Trigonal Co2Pt3Cu2 from first principles

The starting structure is that of Cu (Fm-3m), with 3/7 of the Cu replaced by Pt and 2/7 of the Cu replaced by Co in one ordered arrangement.

Method
Quantum ESPRESSO relaxed the cell in PBEsol, with GBRV 1.5 ultrasoft PBEsol pseudopotentials, cutoffs of 45 Ry for the orbitals and 360 Ry for the density, and Gaussian smearing of 0.1 eV. That geometry also served for r2SCAN (VASP) and rMS-RPBEl (VASP). A copy was also relaxed with the machine-learned potential PET-OMat-S.

Computing times, on virtual CPUs of a shared AMD EPYC server
Method | k-points | One run
PBEsol (Quantum ESPRESSO) | 16×16×16 | 25 min on 16 CPUs
r2SCAN (VASP) | 16×16×16 | not given
rMS-RPBEl (VASP) | 16×16×16 | not given
PET-OMat-S | n/a | under 1 s on 1 CPU
One run is the wall time to compute the 7-atom cell from scratch, at fixed geometry with those k-points, plus any analysis of its bands, orbitals and charges, which differs between methods.

rMS-RPBEl is a regularised meta-GGA “made simple”, meant for molecules on metals. The density of states is a broadened average over interpolated bands, and can be 20% or more from the value at the Fermi level itself. The spins were started parallel, and another order may lie lower.

Structure
Trigonal, R3m (No. 160, hexagonal axes), with a = 2.662 Å, c = 44.313 Å
Co 3a (0, 0, 0.8548), 3a (0, 0, 0.2838)
Cu 3a (0, 0, 0.4330), 3a (0, 0, 0.1441)
Pt 3a (0, 0, 0.9970), 3a (0, 0, 0.7182), 3a (0, 0, 0.5690)

Stability
At 0 K, PET-OMat-S finds no imaginary vibration at the zone centre. In PBEsol it is unstable against its elements.

Properties
Formation energy (eV/atom): PET-OMat-S gives −0.008
Spin moment per atom (μB): r2SCAN gives 0.64, rMS-RPBEl gives 0.61
Volume per atom (Å³): PET-OMat-S gives 13.50
Bulk modulus (GPa): PET-OMat-S gives 187
Density of states at E_F (states/eV per atom): r2SCAN gives 0.70, rMS-RPBEl gives 0.66